Relaxed structures: ZnS

One point defect at a time was put into ZnS: S vacancy (site 3 of 4); Zn vacancy (site 3 of 4). The perfect cell has 48 atoms. Its lattice was held, and the atoms relaxed.

A neutral S vacancy (site 3 of 4) in ZnS (P63mc), 48-atom cell, relaxed in PBEsol (VASP):
47
Lattice="5.6814 3.2802 0 0 -6.5603 0 0 0 -24.7737" pbc="T T T"
Zn 1.778 -3.258 -24.652
Zn 5.603 -3.192 -24.652
Zn 3.735 0.029 -24.704
S 3.727 0.034 -22.378
S 1.708 -3.268 -22.311
S 5.577 -3.126 -22.311
Zn 3.681 -4.321 -21.688
Zn 1.794 -1.029 -21.688
Zn 5.51 -0.995 -21.174
S 1.903 -1.199 -19.375
S 3.883 2.23 -19.375
Zn 4.136 -1.923 -18.852
Zn 5.627 0.658 -18.852
Zn 2.212 0.909 -18.545
S 0.073 -2.285 -16.46
S 3.908 -2.202 -16.46
S 1.948 1.061 -16.296
Zn 1.973 -1.188 -15.638
Zn 3.908 2.164 -15.638
Zn 0.03 -4.392 -15.518
S 1.946 -1.136 -13.288
S 3.85 2.162 -13.288
S 0.052 -4.405 -13.212
Zn 1.961 -3.307 -12.455
Zn 0.056 -0.046 -12.455
Zn 3.822 -0.021 -12.465
S 1.92 -3.293 -10.122
S 0.024 -0.018 -10.122
S 3.803 -0.01 -10.128
Zn 0.018 -2.203 -9.322
Zn 3.81 -2.196 -9.322
Zn 1.911 1.082 -9.316
S 1.881 -5.46 -6.983
S 3.779 -2.18 -6.987
S 5.671 1.096 -6.987
Zn 3.775 -4.367 -6.182
Zn 1.881 -1.088 -6.182
Zn 5.666 -1.086 -6.169
S 3.744 -4.35 -3.844
S 1.851 -1.068 -3.844
S 5.632 -1.066 -3.829
Zn 1.847 -5.441 -3.04
Zn 3.736 -2.168 -3.032
Zn 5.638 1.128 -3.032
S 1.828 -5.43 -0.707
S 3.688 -2.162 -0.697
S 5.61 1.166 -0.697

A neutral Zn vacancy (site 3 of 4) in ZnS (P63mc), 48-atom cell, spin-polarized, relaxed in PBEsol (VASP):
{"group": "P31m", "cell": {"a": 6.56, "c": 24.774}, "sites": [["S", "1a", 0, 0, 0.406], ["S", "1a", 0, 0, 0.9114], ["S", "2b", "1/3", "2/3", 0.406], ["S", "2b", "1/3", "2/3", 0.9069], ["S", "3c", 0, 0.3237, 0.0285], ["S", "3c", 0, 0.3333, 0.2803], ["S", "3c", 0, 0.3335, 0.6574], ["S", "3c", 0, 0.6667, 0.1543], ["S", "3c", 0, 0.6667, 0.5318], ["S", "3c", 0, 0.667, 0.7832], ["Zn", "1a", 0, 0, 0.4999], ["Zn", "2b", "1/3", "2/3", 0.0019], ["Zn", "2b", "1/3", "2/3", 0.5], ["Zn", "3c", 0, 0.3329, 0.1206], ["Zn", "3c", 0, 0.3332, 0.752], ["Zn", "3c", 0, 0.3334, 0.374], ["Zn", "3c", 0, 0.6665, 0.2479], ["Zn", "3c", 0, 0.6667, 0.6258], ["Zn", "3c", 0, 0.6755, 0.8783]]}
